Relaxed structures: NbVN2

One point defect at a time was put into NbVN2: Nb-on-V antisite; V-on-Nb antisite; N interstitial. The perfect cell has 32 atoms. Its lattice was held, and the atoms relaxed.

A neutral Nb-on-V antisite in NbVN2 (Pmm2), 32-atom cell, relaxed in PBEsol:
{"group": "Fmm2", "cell": {"a": 10.998, "b": 11.353, "c": 9.787}, "sites": [["N", "8d", 0.1248, 0, 0.7983], ["N", "8d", 0.1274, 0, 0.2945], ["N", "16e", 0.125, 0.1249, 0.0353], ["N", "16e", 0.1253, 0.2497, 0.2984], ["N", "16e", 0.1275, 0.1279, 0.5373], ["Nb", "4a", 0, 0, 0.4593], ["Nb", "8c", 0, 0.1257, 0.2057], ["Nb", "8c", 0, 0.1259, 0.7103], ["Nb", "16e", 0.2499, 0.1253, 0.7077], ["V", "4a", 0, 0, 0.9583], ["V", "8b", 0.25, 0.25, 0.4586], ["V", "8c", 0, 0.2484, 0.9582], ["V", "8d", 0.2477, 0, 0.9583]]}

A neutral V-on-Nb antisite in NbVN2 (Pmm2), 32-atom cell, relaxed in PBEsol:
{"group": "Fmm2", "cell": {"a": 10.998, "b": 11.353, "c": 9.787}, "sites": [["N", "8d", 0.1215, 0, 0.164], ["N", "8d", 0.1255, 0, 0.661], ["N", "16e", 0.1223, 0.1228, 0.4215], ["N", "16e", 0.1249, 0.2499, 0.1606], ["N", "16e", 0.1251, 0.1248, 0.923], ["Nb", "4a", 0, 0, 0.8327], ["Nb", "8b", 0.25, 0.25, 0.3326], ["Nb", "8c", 0, 0.2482, 0.3329], ["Nb", "8d", 0.2472, 0, 0.3326], ["V", "4a", 0, 0, 0.3332], ["V", "8c", 0, 0.1236, 0.0849], ["V", "8c", 0, 0.1242, 0.5819], ["V", "16e", 0.25, 0.1249, 0.5835]]}

A neutral N interstitial in NbVN2 (Pmm2), 32-atom cell, relaxed in PBEsol:
{"group": "Fmm2", "cell": {"a": 10.998, "b": 11.353, "c": 9.787}, "sites": [["N", "4a", 0, 0, 0.7847], ["N", "8b", 0.25, 0.25, 0.2861], ["N", "8c", 0, 0.1227, 0.5443], ["N", "8c", 0, 0.127, 0.0485], ["N", "8c", 0, 0.2491, 0.2828], ["N", "8d", 0.058, 0, 0.2712], ["N", "8d", 0.2377, 0, 0.7854], ["N", "16e", 0.25, 0.1268, 0.5461], ["Nb", "8d", 0.1226, 0, 0.957], ["Nb", "8d", 0.1309, 0, 0.4607], ["Nb", "16e", 0.1244, 0.2494, 0.4551], ["V", "16e", 0.1226, 0.1249, 0.7075], ["V", "16e", 0.1353, 0.1331, 0.2041]]}
